AlGaNb2S8 (P2/m)

This crystal was derived from AlNbS4 (P2/m; itself made from PtSe2 by substitution) by making a 1 + 1 superlattice of Al and Ga (100) planes ({0001} on the underlying hexagonal axes).

How was it computed?
Structure relaxed by PBE+D3(BJ) in the program VASP.

Computing times, on virtual CPUs of a shared server
Method | k-points | One run
PBE+D3(BJ) (VASP) | 7×4×2 | not given
r2SCAN (GPAW) | 7×4×2 | 2.7 min on 4 CPUs
One run is the wall time to compute the 12-atom cell from scratch, at fixed geometry with those k-points, plus any analysis of its bands, orbitals and charges, which differs between methods.

A machine-learned potential finds that this structure, once disturbed, distorts and gains at least 14 meV per atom. The formation energy's elemental references include the S8 molecule.

Where are the atoms?
The crystal is monoclinic (P2/m). Its primitive cell in JSON:
{"lattice_angstrom": [[3.4126, 0.0, 0.0], [0.0, 6.0864, 0.0248], [0.0, 0.369, 11.0201]], "species": ["Ga", "Al", "S", "S", "S", "S", "S", "S", "S", "S", "Nb", "Nb"], "fractional": [[0.5, 0.5, 0.0], [0.5, 0.5, 0.5], [0.5, 0.8439, 0.1355], [0.5, 0.8298, 0.6323], [0.0, 0.6667, 0.3793], [0.0, 0.6676, 0.877], [0.0, 0.3324, 0.123], [0.0, 0.3333, 0.6207], [0.5, 0.1702, 0.3677], [0.5, 0.1561, 0.8645], [0.0, 0.0, 0.0], [0.0, 0.0, 0.5]]}

Nb has 6 S at 2.44 to 2.48 Å; Al has 6 S at 2.37 to 2.53 Å; Ga has 6 S at 2.38 to 2.62 Å.

What does the calculation predict?
Formation energy (eV/atom): PBE+D3(BJ) gives −0.876
Volume per atom (Å³): PBE+D3(BJ) gives 19.07

It has no band gap in PBE+D3(BJ).